Relaxed structures: TaMoIr2Co4

In TaMoIr2Co4, one Mo atom in 4 was replaced by Cr or Re. All runs used one cell of 32 atoms, in which the atoms and the lattice relaxed.

Cr substituting for Mo in TaMoIr2Co4 (Amm2), 1 in 4, spin-polarized, relaxed in r2SCAN (doubtful):
{"group": "Cmm2", "cell": {"a": 8.435, "b": 10.669, "c": 9.115}, "sites": [["Co", "2a", 0, 0, 0.8392], ["Co", "2b", 0, 0.5, 0.8371], ["Co", "4c", 0.25, 0.25, 0.6634], ["Co", "4d", 0.2485, 0, 0.1657], ["Co", "4e", 0, 0.1181, 0.0861], ["Co", "4e", 0, 0.1324, 0.5852], ["Co", "4e", 0, 0.2511, 0.338], ["Co", "4e", 0, 0.3679, 0.5834], ["Co", "4e", 0, 0.3825, 0.0851], ["Cr", "2a", 0, 0, 0.3294], ["Ir", "8f", 0.2471, 0.1263, 0.4167], ["Ir", "8f", 0.2498, 0.3776, 0.918], ["Mo", "2b", 0, 0.5, 0.327], ["Mo", "4e", 0, 0.2494, 0.8275], ["Ta", "4c", 0.25, 0.25, 0.1649], ["Ta", "4d", 0.2497, 0.5, 0.665]]}

Cr substituting for Mo in TaMoIr2Co4 (Amm2), 1 in 4, spin-polarized, relaxed in PBEsol:
{"group": "Cmm2", "cell": {"a": 8.293, "b": 10.558, "c": 9.074}, "sites": [["Co", "2a", 0, 0, 0.8384], ["Co", "2b", 0, 0.5, 0.8385], ["Co", "4c", 0.25, 0.25, 0.6618], ["Co", "4d", 0.2469, 0, 0.1654], ["Co", "4e", 0, 0.1165, 0.0883], ["Co", "4e", 0, 0.1318, 0.5833], ["Co", "4e", 0, 0.2502, 0.3383], ["Co", "4e", 0, 0.3675, 0.5818], ["Co", "4e", 0, 0.3828, 0.0846], ["Cr", "2a", 0, 0, 0.3249], ["Ir", "8f", 0.2459, 0.1265, 0.4179], ["Ir", "8f", 0.2494, 0.1221, 0.9201], ["Mo", "2b", 0, 0.5, 0.3252], ["Mo", "4e", 0, 0.25, 0.8243], ["Ta", "4c", 0.25, 0.25, 0.1663], ["Ta", "4d", 0.2493, 0.5, 0.6663]]}

Re substituting for Mo in TaMoIr2Co4 (Amm2), 1 in 4, spin-polarized, relaxed in r2SCAN:
{"group": "Cmm2", "cell": {"a": 8.46, "b": 10.645, "c": 9.123}, "sites": [["Co", "2a", 0, 0, 0.8376], ["Co", "2b", 0, 0.5, 0.8376], ["Co", "4c", 0.25, 0.25, 0.6633], ["Co", "4d", 0.2482, 0, 0.1647], ["Co", "4e", 0, 0.118, 0.0869], ["Co", "4e", 0, 0.1302, 0.5843], ["Co", "4e", 0, 0.2487, 0.3379], ["Co", "4e", 0, 0.3679, 0.5843], ["Co", "4e", 0, 0.3818, 0.0856], ["Ir", "8f", 0.2492, 0.1268, 0.4172], ["Ir", "8f", 0.2499, 0.1227, 0.918], ["Mo", "2b", 0, 0.5, 0.3273], ["Mo", "4e", 0, 0.2499, 0.8271], ["Re", "2a", 0, 0, 0.3275], ["Ta", "4c", 0.25, 0.25, 0.1648], ["Ta", "4d", 0.249, 0.5, 0.6658]]}

Re substituting for Mo in TaMoIr2Co4 (Amm2), 1 in 4, spin-polarized, relaxed in PBEsol:
{"group": "Cmm2", "cell": {"a": 8.324, "b": 10.569, "c": 9.09}, "sites": [["Co", "2a", 0, 0, 0.8382], ["Co", "2b", 0, 0.5, 0.8385], ["Co", "4c", 0.25, 0.25, 0.6626], ["Co", "4d", 0.2486, 0, 0.1641], ["Co", "4e", 0, 0.1172, 0.0861], ["Co", "4e", 0, 0.1311, 0.583], ["Co", "4e", 0, 0.2488, 0.3384], ["Co", "4e", 0, 0.3674, 0.5833], ["Co", "4e", 0, 0.3825, 0.0843], ["Ir", "8f", 0.2494, 0.1275, 0.4191], ["Ir", "8f", 0.2497, 0.1222, 0.9198], ["Mo", "2b", 0, 0.5, 0.3245], ["Mo", "4e", 0, 0.2502, 0.8245], ["Re", "2a", 0, 0, 0.3251], ["Ta", "4c", 0.25, 0.25, 0.1658], ["Ta", "4d", 0.2491, 0.5, 0.6669]]}
